Relaxed structures from a DFT study of Ti on Ge's site in GeSe (Pnma)

They can include metastable forms and reference structures, such as a clean host or a free molecule. Learned potentials proposed many of the starting structures, and made any amorphous part.

A periodic cell (Ge23Se24Ti, charge -1, net moment 3 μB), relaxed in r2SCAN+rVV10 with forces of up to 0.11 eV/Å left:
48
Lattice="0 -3.7969 -9.0978 0 -11.3908 0 -10.9665 0 -4.5489" pbc="T T T"
Ge -9.662 -10.398 -13.09
Ge -9.698 -6.632 -13.075
Ti -10.328 -14.23 -12.815
Se -9.433 -12.247 -11.401
Se -9.254 -8.518 -11.421
Se -9.42 -4.806 -11.368
Ge -6.927 -12.311 -10.963
Ge -6.904 -4.688 -10.977
Ge -6.76 -8.488 -10.839
Se -7.104 -2.815 -9.259
Se -7.085 -10.428 -9.198
Se -7.037 -6.569 -9.181
Se -3.607 -12.419 -8.99
Se -3.71 -8.578 -9.039
Se -3.56 -4.745 -9.021
Ge -9.563 -10.41 -8.686
Ge -9.527 -6.605 -8.712
Ge -9.562 -2.842 -8.697
Ge -4.059 -10.493 -7.358
Ge -4.034 -6.675 -7.369
Ge -3.991 -2.905 -7.324
Se -9.287 -12.347 -7.034
Se -9.316 -8.503 -6.978
Se -9.268 -4.726 -6.99
Se -1.624 -10.441 -6.702
Se -1.617 -6.663 -6.667
Se -1.512 -2.878 -6.647
Ge -6.845 -4.697 -6.276
Ge -6.912 -12.201 -6.188
Ge -6.936 -8.609 -6.185
Ge -1.322 -12.312 -4.992
Ge -1.379 -8.563 -4.976
Ge -1.319 -4.822 -4.881
Se -3.839 -12.405 -4.56
Se -7.749 -10.434 -4.57
Se -3.892 -8.564 -4.551
Se -7.198 -6.608 -4.6
Se -7.235 -2.803 -4.609
Se -3.816 -4.767 -4.463
Ge -4.238 -10.491 -2.879
Ge -4.127 -6.707 -2.796
Ge -4.07 -2.86 -2.767
Se -1.741 -10.441 -2.368
Se -1.631 -6.704 -2.212
Se -1.572 -2.821 -2.212
Ge -1.238 -4.767 -0.588
Ge -1.139 -0.729 -0.577
Ge -1.178 -8.771 -0.545
